Relaxed structures: MgMnRh2

One point defect at a time was put into MgMnRh2: Rh-on-Mg antisite; Mn vacancy; Mn-on-Rh antisite. The perfect cell has 32 atoms. Its lattice was held, and the atoms relaxed.

MgMnRh2 (P4/mmm), spin-polarized, relaxed in PBEsol:
{"group": "P4/mmm", "cell": {"a": 4.28, "c": 2.993}, "sites": [["Mg", "1a", 0, 0, 0], ["Mn", "1c", 0.5, 0.5, 0], ["Rh", "2e", 0, 0.5, 0.5]]}

MgMnRh2 (P4/mmm), spin-polarized, relaxed in r2SCAN:
{"group": "P4/mmm", "cell": {"a": 4.321, "c": 3.036}, "sites": [["Mg", "1a", 0, 0, 0], ["Mn", "1c", 0.5, 0.5, 0], ["Rh", "2e", 0, 0.5, 0.5]]}

A neutral Rh-on-Mg antisite in MgMnRh2 (P4/mmm), 32-atom cell, spin-polarized, relaxed in PBEsol:
{"group": "I4/mmm", "cell": {"a": 8.56, "c": 11.971}, "sites": [["Mg", "2b", 0, 0, 0.5], ["Mg", "4c", 0, 0.5, 0], ["Mg", "4d", 0, 0.5, 0.25], ["Mg", "4e", 0, 0, 0.249], ["Mn", "8f", 0.25, 0.25, 0.25], ["Mn", "8h", 0.2492, 0.2492, 0], ["Rh", "2a", 0, 0, 0], ["Rh", "16n", 0, 0.249, 0.1246], ["Rh", "16n", 0, 0.2508, 0.3747]]}

A neutral Rh-on-Mg antisite in MgMnRh2 (P4/mmm), 32-atom cell, spin-polarized, relaxed in r2SCAN:
{"group": "I4/mmm", "cell": {"a": 8.643, "c": 12.145}, "sites": [["Mg", "2b", 0, 0, 0.5], ["Mg", "4c", 0, 0.5, 0], ["Mg", "4d", 0, 0.5, 0.25], ["Mg", "4e", 0, 0, 0.2492], ["Mn", "8f", 0.25, 0.25, 0.25], ["Mn", "8h", 0.2496, 0.2496, 0], ["Rh", "2a", 0, 0, 0], ["Rh", "16n", 0, 0.2486, 0.1243], ["Rh", "16n", 0, 0.2511, 0.3745]]}

A neutral Mn vacancy in MgMnRh2 (P4/mmm), 32-atom cell, spin-polarized, relaxed in PBEsol:
{"group": "I4/mmm", "cell": {"a": 8.56, "c": 11.971}, "sites": [["Mg", "8f", 0.25, 0.25, 0.25], ["Mg", "8h", 0.2472, 0.2472, 0], ["Mn", "2b", 0, 0, 0.5], ["Mn", "4c", 0, 0.5, 0], ["Mn", "4d", 0, 0.5, 0.25], ["Mn", "4e", 0, 0, 0.2494], ["Rh", "16n", 0, 0.2489, 0.1264], ["Rh", "16n", 0, 0.25, 0.3761]]}

A neutral Mn vacancy in MgMnRh2 (P4/mmm), 32-atom cell, spin-polarized, relaxed in r2SCAN:
{"group": "I4/mmm", "cell": {"a": 8.643, "c": 12.145}, "sites": [["Mg", "8f", 0.25, 0.25, 0.25], ["Mg", "8h", 0.2484, 0.2484, 0], ["Mn", "2b", 0, 0, 0.5], ["Mn", "4c", 0, 0.5, 0], ["Mn", "4d", 0, 0.5, 0.25], ["Mn", "4e", 0, 0, 0.2488], ["Rh", "16n", 0, 0.2471, 0.1248], ["Rh", "16n", 0, 0.2491, 0.3757]]}

A neutral Mn-on-Rh antisite in MgMnRh2 (P4/mmm), 32-atom cell, spin-polarized, relaxed in PBEsol:
{"group": "C2/m", "cell": {"a": 14.717, "b": 8.56, "c": 8.56, "beta": 125.57}, "sites": [["Mg", "8j", 0.1245, 0.2515, 0.6234], ["Mg", "8j", 0.1272, 0.2553, 0.1278], ["Mn", "2a", 0, 0, 0], ["Mn", "4i", 0.1239, 0.5, 0.8739], ["Mn", "4i", 0.1246, 0.5, 0.3749], ["Mn", "4i", 0.1246, 0, 0.3724], ["Mn", "4i", 0.1284, 0, 0.8733], ["Rh", "2b", 0, 0.5, 0], ["Rh", "2c", 0, 0, 0.5], ["Rh", "2d", 0, 0.5, 0.5], ["Rh", "4e", 0.25, 0.25, 0], ["Rh", "4f", 0.25, 0.25, 0.5], ["Rh", "4i", 0.2458, 0, 0.2432], ["Rh", "4i", 0.2483, 0, 0.7474], ["Rh", "8j", 0.0016, 0.245, 0.7547]]}

A neutral Mn-on-Rh antisite in MgMnRh2 (P4/mmm), 32-atom cell, spin-polarized, relaxed in r2SCAN:
{"group": "C2/m", "cell": {"a": 14.906, "b": 8.643, "c": 8.643, "beta": 125.44}, "sites": [["Mg", "8j", 0.1245, 0.2516, 0.6239], ["Mg", "8j", 0.1281, 0.2571, 0.1284], ["Mn", "2a", 0, 0, 0], ["Mn", "4i", 0.1235, 0.5, 0.8724], ["Mn", "4i", 0.1242, 0.5, 0.3749], ["Mn", "4i", 0.1271, 0, 0.3796], ["Mn", "4i", 0.1291, 0, 0.8723], ["Rh", "2b", 0, 0.5, 0], ["Rh", "2c", 0, 0, 0.5], ["Rh", "2d", 0, 0.5, 0.5], ["Rh", "4e", 0.25, 0.25, 0], ["Rh", "4f", 0.25, 0.25, 0.5], ["Rh", "4i", 0.2446, 0, 0.2425], ["Rh", "4i", 0.2491, 0, 0.7487], ["Rh", "8j", 0.0011, 0.2431, 0.7552]]}
